Relaxed structures: Ti6InBi

In Ti6InBi, every Bi atom was replaced by Sn or Pb. Each began in the structure of Ti6InBi, and the atoms and the lattice relaxed within its symmetry.

Ti6InBi (Pm-3), relaxed in N12 (VASP):
{"group": "Pm-3", "cell": {"a": 5.218}, "sites": [["Bi", "1b", 0.5, 0.5, 0.5], ["In", "1a", 0, 0, 0], ["Ti", "6f", 0, 0.5, 0.2471]]}

Ti6InBi (Pm-3), relaxed in LDA (ABINIT):
{"group": "Pm-3", "cell": {"a": 5.155}, "sites": [["Bi", "1b", 0.5, 0.5, 0.5], ["In", "1a", 0, 0, 0], ["Ti", "6f", 0, 0.5, 0.2455]]}

Ti6InBi (Pm-3), relaxed in r2SCAN+rVV10 (VASP):
{"group": "Pm-3", "cell": {"a": 5.254}, "sites": [["Bi", "1b", 0.5, 0.5, 0.5], ["In", "1a", 0, 0, 0], ["Ti", "6f", 0, 0.5, 0.2465]]}

Ti6InSn (Pm-3), relaxed in N12 (VASP):
{"group": "Pm-3", "cell": {"a": 5.183}, "sites": [["In", "1a", 0, 0, 0], ["Sn", "1b", 0.5, 0.5, 0.5], ["Ti", "6f", 0, 0.5, 0.25]]}

Ti6InSn (Pm-3), relaxed in r2SCAN+rVV10 (VASP):
{"group": "Pm-3", "cell": {"a": 5.223}, "sites": [["In", "1a", 0, 0, 0], ["Sn", "1b", 0.5, 0.5, 0.5], ["Ti", "6f", 0, 0.5, 0.2493]]}

Ti6InPb (Pm-3), relaxed in PBEsol (VASP):
{"group": "Pm-3", "cell": {"a": 5.203}, "sites": [["In", "1a", 0, 0, 0], ["Pb", "1b", 0.5, 0.5, 0.5], ["Ti", "6f", 0, 0.5, 0.2477]]}

Ti6InPb (Pm-3), relaxed in N12 (VASP):
{"group": "Pm-3", "cell": {"a": 5.214}, "sites": [["In", "1a", 0, 0, 0], ["Pb", "1b", 0.5, 0.5, 0.5], ["Ti", "6f", 0, 0.5, 0.2481]]}

Ti6InPb (Pm-3), relaxed in LDA (ABINIT):
{"group": "Pm-3", "cell": {"a": 5.146}, "sites": [["In", "1a", 0, 0, 0], ["Pb", "1b", 0.5, 0.5, 0.5], ["Ti", "6f", 0, 0.5, 0.2473]]}

Ti6InPb (Pm-3), relaxed in r2SCAN+rVV10 (VASP):
{"group": "Pm-3", "cell": {"a": 5.247}, "sites": [["In", "1a", 0, 0, 0], ["Pb", "1b", 0.5, 0.5, 0.5], ["Ti", "6f", 0, 0.5, 0.2478]]}
